Relaxed structures: HfTiO4

One point defect at a time was put into strained HfTiO4: Hf-on-Ti antisite; Ti-on-Hf antisite. The perfect cell has 30 atoms. Its lattice was held, and the atoms relaxed.

A neutral Hf-on-Ti antisite in HfTiO4 (I-4m2), under -1.6% of biaxial strain in the (001) plane, 30-atom cell, relaxed in PBEsol (VASP):
{"group": "I-4", "cell": {"a": 8.548, "c": 10.23}, "sites": [["Hf", "2a", 0, 0, 0], ["Hf", "2c", 0, 0.5, 0.25], ["Hf", "8g", 0.1041, 0.7982, 0.7473], ["O", "4e", 0, 0, 0.2034], ["O", "4f", 0, 0.5, 0.0385], ["O", "8g", 0.0953, 0.3022, 0.6953], ["O", "8g", 0.1006, 0.8016, 0.538], ["O", "8g", 0.1067, 0.7954, 0.9547], ["O", "8g", 0.1075, 0.3062, 0.3085], ["Ti", "8g", 0.0961, 0.3, 0.5022]]}

A neutral Ti-on-Hf antisite in HfTiO4 (I-4m2), under -1.6% of biaxial strain in the (001) plane, 30-atom cell, relaxed in PBEsol (VASP):
{"group": "I-4", "cell": {"a": 8.548, "c": 10.23}, "sites": [["Hf", "8g", 0.105, 0.8008, 0.2505], ["O", "4e", 0, 0, 0.3066], ["O", "4f", 0, 0.5, 0.5459], ["O", "8g", 0.0945, 0.3073, 0.8014], ["O", "8g", 0.0971, 0.2998, 0.1928], ["O", "8g", 0.0985, 0.7979, 0.4609], ["O", "8g", 0.1049, 0.8015, 0.0421], ["Ti", "2b", 0, 0, 0.5], ["Ti", "2d", 0, 0.5, 0.75], ["Ti", "8g", 0.0982, 0.3024, 0.9987]]}
